Crystal record: KTiSTe (P3m1)

KTiSTe was modelled from LiTiSTe (P3m1; itself made from LiTiTe2 by substitution) by replacing Li by K.

The geometry is from PBE (VASP, 520 eV cutoff) under symmetry constraints. Values from the machine-learned potential PET-OMat-S follow a separate relaxation.

Computing times, on virtual CPUs of a shared server
Method | k-points | One run
PBE (VASP) | 12×12×6 | 2.3 min on 2 CPUs
PET-OMat-S | n/a | 1.1 s on 1 CPU
One run is the wall time to compute the 4-atom cell from scratch, at fixed geometry with those k-points, plus any analysis of its bands, orbitals and charges, which differs between methods.

The density of states is a broadened average over interpolated bands, and can be 20% or more from the value at the Fermi level itself. The orbitals' densities at the program's own Fermi level add up to more than the PBE density of states. Two such values in three are over 10% too low, and some by half. The formation energy's elemental references include the S8 molecule. The Fermi velocity is from interpolated bands, which at times puts it 10 to 20% too low. Bulk KTiSTe was computed with parallel spins. At its relaxed geometry under PBE, one antiparallel start ends about 70 meV per magnetic atom higher, and no other order was tried.

The crystal is trigonal (P3m1). Its primitive cell in POSCAR format:
KTiSTe
1.0
0 -3.3321 1.9238
0 3.3321 1.9238
-7.9844 0 0
K S Ti Te
1 1 1 1
Direct
0 0 0.5259
0.6667 0.3333 0.8126
0 0 0.9717
0.3333 0.6667 0.1897

Property | Method and value
Formation energy (eV/atom) | PBE gives −1.040, PET-OMat-S gives −1.043
Spin moment per atom (μB) | PBE gives 0.25
Volume per atom (Å³) | PBE gives 25.59, PET-OMat-S gives 25.55
Bulk modulus (GPa) | PET-OMat-S gives 41
Density of states at E_F (states/eV per atom) | PBE gives 0.34
Mean Fermi velocity (10⁵ m/s) | PBE gives 1.5

It has no band gap in PBE, and the states at the Fermi level are mainly Ti d.

At 0 K, PET-OMat-S finds no imaginary vibration in a supercell of 16 atoms.